Relaxed structures: BaLa2O3

In BaLa2O3, every La atom was replaced by Sm, Gd or Lu. Each began in the structure of BaLa2O3, and the atoms and the lattice relaxed within its symmetry.

BaLa2O3 (P-3m1), relaxed in PBEsol (our DFT code):
{"group": "P-3m1", "cell": {"a": 3.657, "c": 9.138}, "sites": [["Ba", "1a", 0, 0, 0], ["La", "2d", "1/3", "2/3", 0.3403], ["O", "1b", 0, 0, 0.5], ["O", "2d", "1/3", "2/3", 0.8063]]}

BaLa2O3 (P-3m1), relaxed in r2SCAN (our DFT code):
{"group": "P-3m1", "cell": {"a": 3.696, "c": 9.237}, "sites": [["Ba", "1a", 0, 0, 0], ["La", "2d", "1/3", "2/3", 0.3406], ["O", "1b", 0, 0, 0.5], ["O", "2d", "1/3", "2/3", 0.806]]}

BaLa2O3 (P-3m1), relaxed in r2SCAN-L (VASP):
{"group": "P-3m1", "cell": {"a": 3.693, "c": 9.23}, "sites": [["Ba", "1a", 0, 0, 0], ["La", "2d", "1/3", "2/3", 0.3414], ["O", "1b", 0, 0, 0.5], ["O", "2d", "1/3", "2/3", 0.8067]]}

BaLa2O3 (P-3m1), relaxed in HSEsol+SOC (our DFT code):
{"group": "P-3m1", "cell": {"a": 3.652, "c": 9.11}, "sites": [["Ba", "1a", 0, 0, 0], ["La", "2d", "1/3", "2/3", 0.3405], ["O", "1b", 0, 0, 0.5], ["O", "2d", "1/3", "2/3", 0.8065]]}

BaLa2O3 (P-3m1), relaxed in HSE06 (our DFT code):
{"group": "P-3m1", "cell": {"a": 3.684, "c": 9.196}, "sites": [["Ba", "1a", 0, 0, 0], ["La", "2d", "1/3", "2/3", 0.3408], ["O", "1b", 0, 0, 0.5], ["O", "2d", "1/3", "2/3", 0.8059]]}

BaLa2O3 (P-3m1), relaxed in AM05 (SIESTA):
{"group": "P-3m1", "cell": {"a": 3.677, "c": 9.179}, "sites": [["Ba", "1a", 0, 0, 0], ["La", "2d", "1/3", "2/3", 0.3405], ["O", "1b", 0, 0, 0.5], ["O", "2d", "1/3", "2/3", 0.8061]]}

BaSm2O3 (P-3m1), spin-polarized, relaxed in r2SCAN (our DFT code):
{"group": "P-3m1", "cell": {"a": 3.645, "c": 9.099}, "sites": [["Ba", "1a", 0, 0, 0], ["O", "1b", 0, 0, 0.5], ["O", "2d", "1/3", "2/3", 0.7983], ["Sm", "2d", "1/3", "2/3", 0.3403]]}

BaSm2O3 (P-3m1), spin-polarized, relaxed in r2SCAN-L (VASP):
{"group": "P-3m1", "cell": {"a": 3.624, "c": 9.126}, "sites": [["Ba", "1a", 0, 0, 0], ["O", "1b", 0, 0, 0.5], ["O", "2d", "1/3", "2/3", 0.8003], ["Sm", "2d", "1/3", "2/3", 0.3405]]}

BaGd2O3 (P-3m1), spin-polarized, not the ground state, relaxed in r2SCAN (our DFT code):
{"group": "P-3m1", "cell": {"a": 3.555, "c": 9.0}, "sites": [["Ba", "1a", 0, 0, 0], ["Gd", "2d", "1/3", "2/3", 0.342], ["O", "1b", 0, 0, 0.5], ["O", "2d", "1/3", "2/3", 0.7834]]}

BaGd2O3 (P-3m1), spin-polarized, not the ground state, relaxed in r2SCAN-L (VASP):
{"group": "P-3m1", "cell": {"a": 3.552, "c": 9.021}, "sites": [["Ba", "1a", 0, 0, 0], ["Gd", "2d", "1/3", "2/3", 0.3423], ["O", "1b", 0, 0, 0.5], ["O", "2d", "1/3", "2/3", 0.7854]]}

BaGd2O3 (P-3m1), spin-polarized, not the ground state, relaxed in HSE06 (our DFT code):
{"group": "P-3m1", "cell": {"a": 3.58, "c": 8.921}, "sites": [["Ba", "1a", 0, 0, 0], ["Gd", "2d", "1/3", "2/3", 0.34], ["O", "1b", 0, 0, 0.5], ["O", "2d", "1/3", "2/3", 0.78]]}

BaLu2O3 (P-3m1), relaxed in r2SCAN (our DFT code):
{"group": "P-3m1", "cell": {"a": 3.491, "c": 8.782}, "sites": [["Ba", "1a", 0, 0, 0], ["Lu", "2d", "1/3", "2/3", 0.3419], ["O", "1b", 0, 0, 0.5], ["O", "2d", "1/3", "2/3", 0.7602]]}

BaLu2O3 (P-3m1), relaxed in r2SCAN-L (VASP):
{"group": "P-3m1", "cell": {"a": 3.501, "c": 8.784}, "sites": [["Ba", "1a", 0, 0, 0], ["Lu", "2d", "1/3", "2/3", 0.3424], ["O", "1b", 0, 0, 0.5], ["O", "2d", "1/3", "2/3", 0.7626]]}

BaLu2O3 (P-3m1), relaxed in HSEsol+SOC (our DFT code):
{"group": "P-3m1", "cell": {"a": 3.465, "c": 8.63}, "sites": [["Ba", "1a", 0, 0, 0], ["Lu", "2d", "1/3", "2/3", 0.3405], ["O", "1b", 0, 0, 0.5], ["O", "2d", "1/3", "2/3", 0.764]]}

BaLu2O3 (P-3m1), relaxed in HSE06 (our DFT code):
{"group": "P-3m1", "cell": {"a": 3.514, "c": 8.787}, "sites": [["Ba", "1a", 0, 0, 0], ["Lu", "2d", "1/3", "2/3", 0.3404], ["O", "1b", 0, 0, 0.5], ["O", "2d", "1/3", "2/3", 0.7573]]}

BaLu2O3 (P-3m1), relaxed in AM05 (SIESTA):
{"group": "P-3m1", "cell": {"a": 3.444, "c": 8.772}, "sites": [["Ba", "1a", 0, 0, 0], ["Lu", "2d", "1/3", "2/3", 0.3448], ["O", "1b", 0, 0, 0.5], ["O", "2d", "1/3", "2/3", 0.7715]]}

BaSm2O3 (P-3m1), held on the lattice of BaLa2O3, spin-polarized, relaxed in PBEsol (our DFT code):
{"group": "P-3m1", "cell": {"a": 3.657, "c": 9.138}, "sites": [["Ba", "1a", 0, 0, 0], ["O", "1b", 0, 0, 0.5], ["O", "2d", "1/3", "2/3", 0.797], ["Sm", "2d", "1/3", "2/3", 0.3409]]}

BaSm2O3 (P-3m1), held on the lattice of BaLa2O3, spin-polarized, relaxed in r2SCAN (our DFT code):
{"group": "P-3m1", "cell": {"a": 3.696, "c": 9.237}, "sites": [["Ba", "1a", 0, 0, 0], ["O", "1b", 0, 0, 0.5], ["O", "2d", "1/3", "2/3", 0.7959], ["Sm", "2d", "1/3", "2/3", 0.3394]]}
